Relaxed structures: Sn3GeO8

One point defect at a time was put into Sn3GeO8: O vacancy (site 2 of 3); Sn vacancy (site 1 of 2); Sn vacancy (site 2 of 2). The perfect cell has 24 atoms. Its lattice was held, and the atoms relaxed.

Sn3GeO8 (Cmmm), relaxed in PBEsol (GPAW):
{"group": "Cmmm", "cell": {"a": 6.603, "b": 6.632, "c": 6.262}, "sites": [["Ge", "2b", 0, 0.5, 0], ["O", "4g", 0.2075, 0, 0], ["O", "4h", 0.1926, 0, 0.5], ["O", "8n", 0, 0.3121, 0.2346], ["Sn", "2c", 0, 0.5, 0.5], ["Sn", "4k", 0, 0, 0.2436]]}

A neutral O vacancy (site 2 of 3) in Sn3GeO8 (Cmmm), 24-atom cell, relaxed in PBEsol (GPAW):
23
Lattice="6.603 0 0 0 -6.6322 0 -3.3015 3.3161 -6.2616" pbc="T T T"
Ge 3.298 0.16 -6.153
Sn 3.298 -3.29 -4.785
O -0.003 -2.144 -4.779
O 3.298 -1.217 -4.818
O -0.003 2.001 -4.83
Sn -0.003 -0.088 -4.722
O 3.298 1.289 -4.724
O 2.036 -3.329 -3.152
O 4.561 -3.329 -3.152
Sn -0.003 -3.388 -3.125
O -1.281 -0.076 -3.127
O 1.275 -0.076 -3.127
Sn 3.298 -0.042 -3.095
Sn -0.003 0.603 -1.587
O 3.298 -5.397 -1.474
Sn 3.298 -3.321 -1.538
O -0.003 -2.248 -1.447
O 3.298 -1.278 -1.449
O 1.349 0.011 -0.059
O 5.247 0.011 -0.059
O 1.914 -3.412 -0.006
O 4.682 -3.412 -0.006
Ge 3.298 -0.032 -0.002

A neutral Sn vacancy (site 1 of 2) in Sn3GeO8 (Cmmm), 24-atom cell, spin-polarized, relaxed in PBEsol (GPAW):
23
Lattice="6.603 0 0 0 -6.6322 0 -3.3015 3.3161 -6.2616" pbc="T T T"
O -1.941 -3.316 -6.248
Ge 0 -3.316 -6.203
O 1.941 -3.316 -6.248
O 0 -2.056 -4.804
O 3.302 -1.252 -4.791
Sn 0 0 -4.849
O 3.302 1.252 -4.791
O 0 2.056 -4.804
Sn 3.302 -3.316 -4.663
O 1.985 -3.316 -3.166
O 4.618 -3.316 -3.166
O -1.264 0 -3.168
O 1.264 0 -3.168
Sn 0 -3.316 -3.095
Sn 3.302 0 -3.149
Sn 0 0 -1.546
O 3.302 -5.468 -1.425
O 0 -4.577 -1.448
O 0 -2.055 -1.448
O 3.302 -1.164 -1.425
Ge 0 -3.316 -0.006
O 1.854 -3.316 -0.003
O 4.749 -3.316 -0.003

A neutral Sn vacancy (site 2 of 2) in Sn3GeO8 (Cmmm), 24-atom cell, spin-polarized, relaxed in PBEsol (GPAW):
{"group": "Immm", "cell": {"a": 6.603, "b": 6.632, "c": 12.523}, "sites": [["Ge", "4j", 0, 0.5, 0.2523], ["O", "4e", 0.1931, 0, 0], ["O", "4f", 0.1885, 0, 0.5], ["O", "8l", 0, 0.3092, 0.1447], ["O", "8l", 0, 0.3125, 0.3685], ["O", "8m", 0.2065, 0, 0.2488], ["Sn", "2b", 0, 0.5, 0.5], ["Sn", "4i", 0, 0, 0.1255], ["Sn", "4i", 0, 0, 0.3724]]}
